Relaxed structures: MgLaNi4

Biaxial strain was applied to MgLaNi4 in the (001) plane. Positive strain is tensile. The atoms and the rest of the lattice relaxed, so that the only stress is the imposed one.

MgLaNi4 (F-43m), -3% biaxial strain in the (001) plane, relaxed in r2SCAN (VASP):
{"group": "I-4m2", "cell": {"a": 4.851, "c": 7.327}, "sites": [["La", "2a", 0, 0, 0], ["Mg", "2c", 0, 0.5, 0.25], ["Ni", "8i", 0, 0.245, 0.6252]]}

MgLaNi4 (F-43m), -3% biaxial strain in the (001) plane, relaxed in PBEsol (VASP):
{"group": "I-4m2", "cell": {"a": 4.82, "c": 7.278}, "sites": [["La", "2a", 0, 0, 0], ["Mg", "2c", 0, 0.5, 0.25], ["Ni", "8i", 0, 0.2459, 0.6252]]}

MgLaNi4 (F-43m), -1.5% biaxial strain in the (001) plane, relaxed in r2SCAN (VASP):
{"group": "I-4m2", "cell": {"a": 4.926, "c": 7.197}, "sites": [["La", "2a", 0, 0, 0], ["Mg", "2c", 0, 0.5, 0.25], ["Ni", "8i", 0, 0.2455, 0.6241]]}

MgLaNi4 (F-43m), -1.5% biaxial strain in the (001) plane, relaxed in PBEsol (VASP):
{"group": "I-4m2", "cell": {"a": 4.894, "c": 7.149}, "sites": [["La", "2a", 0, 0, 0], ["Mg", "2c", 0, 0.5, 0.25], ["Ni", "8i", 0, 0.2463, 0.6243]]}

MgLaNi4 (F-43m), +1.5% biaxial strain in the (001) plane, relaxed in r2SCAN (VASP):
{"group": "I-4m2", "cell": {"a": 5.076, "c": 6.954}, "sites": [["La", "2a", 0, 0, 0], ["Mg", "2c", 0, 0.5, 0.25], ["Ni", "8i", 0, 0.2471, 0.6221]]}

MgLaNi4 (F-43m), +1.5% biaxial strain in the (001) plane, relaxed in PBEsol (VASP):
{"group": "I-4m2", "cell": {"a": 5.043, "c": 6.908}, "sites": [["La", "2a", 0, 0, 0], ["Mg", "2c", 0, 0.5, 0.25], ["Ni", "8i", 0, 0.2477, 0.6226]]}

MgLaNi4 (F-43m), +3% biaxial strain in the (001) plane, relaxed in r2SCAN (VASP):
{"group": "I-4m2", "cell": {"a": 5.151, "c": 6.839}, "sites": [["La", "2a", 0, 0, 0], ["Mg", "2c", 0, 0.5, 0.25], ["Ni", "8i", 0, 0.2484, 0.6211]]}

MgLaNi4 (F-43m), +3% biaxial strain in the (001) plane, relaxed in PBEsol (VASP):
{"group": "I-4m2", "cell": {"a": 5.118, "c": 6.793}, "sites": [["La", "2a", 0, 0, 0], ["Mg", "2c", 0, 0.5, 0.25], ["Ni", "8i", 0, 0.2488, 0.6218]]}

MgLaNi4 (F-43m), +3% biaxial strain in the (001) plane, other dimensions held, relaxed in r2SCAN (VASP):
{"group": "I-4m2", "cell": {"a": 5.151, "c": 7.073}, "sites": [["La", "2a", 0, 0, 0], ["Mg", "2c", 0, 0.5, 0.25], ["Ni", "8i", 0, 0.2466, 0.6218]]}

MgLaNi4 (F-43m), +3% biaxial strain in the (001) plane, other dimensions held, relaxed in PBEsol (VASP):
{"group": "I-4m2", "cell": {"a": 5.118, "c": 7.027}, "sites": [["La", "2a", 0, 0, 0], ["Mg", "2c", 0, 0.5, 0.25], ["Ni", "8i", 0, 0.2474, 0.6224]]}
